Computed properties of Ga3Al3N5As (Cm)

Ga3Al3N5As was modelled from Ga3Al3N5P (Cm; itself made from GaN by substitution) by replacing P by As.

The geometry is from PBEsol (VASP, 520 eV cutoff) under symmetry constraints. Values from the machine-learned potential PET-OMAD-S follow a separate relaxation.

Computing times, on virtual CPUs of a shared server
Method | k-points | One run
PBEsol (VASP) | 10×10×4 | 3 min on 4 CPUs
r2SCAN (VASP) | 10×10×4 | 6.4 min on 6 CPUs
PET-OMAD-S | n/a | under 1 s on 1 CPU
One run is the wall time to compute the 12-atom cell from scratch, at fixed geometry with those k-points, plus any analysis of its bands, orbitals and charges, which differs between methods.

The density of states is a broadened average over interpolated bands, and can be 20% or more from the value at the Fermi level itself.

Property | Method and value
Formation energy (eV/atom) | PBEsol gives −0.717, PET-OMAD-S gives −0.722
Volume per atom (Å³) | PBEsol gives 12.55, PET-OMAD-S gives 12.51
Bulk modulus (GPa) | PET-OMAD-S gives 149
Density of states within 0.4 eV of E_F (states/eV per atom) | PBEsol gives 0.05

It has no band gap in PBEsol.

At 0 K, PET-OMAD-S finds no imaginary vibration in a supercell of 24 atoms.

The crystal is monoclinic (Cm). Its primitive cell in POSCAR format:
Ga3Al3N5As
1.0
0.8435 -3.1434 0
5.5193 3.1659 0.0066
-1.982 -0.5318 7.5222
N Al As Ga
5 3 1 3
Direct
0.2611 0.5223 0.4155
0.9942 0.9884 0.3634
0.9414 0.8827 0.7223
0.644 0.2879 0.6747
0.5883 0.1766 0.0641
0.0613 0.1226 0.6056
0.4595 0.919 0.8578
0.6915 0.3831 0.9251
0.3245 0.6491 0.0156
0.3982 0.7964 0.3203
0.7779 0.5557 0.5652
0.1081 0.2162 0.2204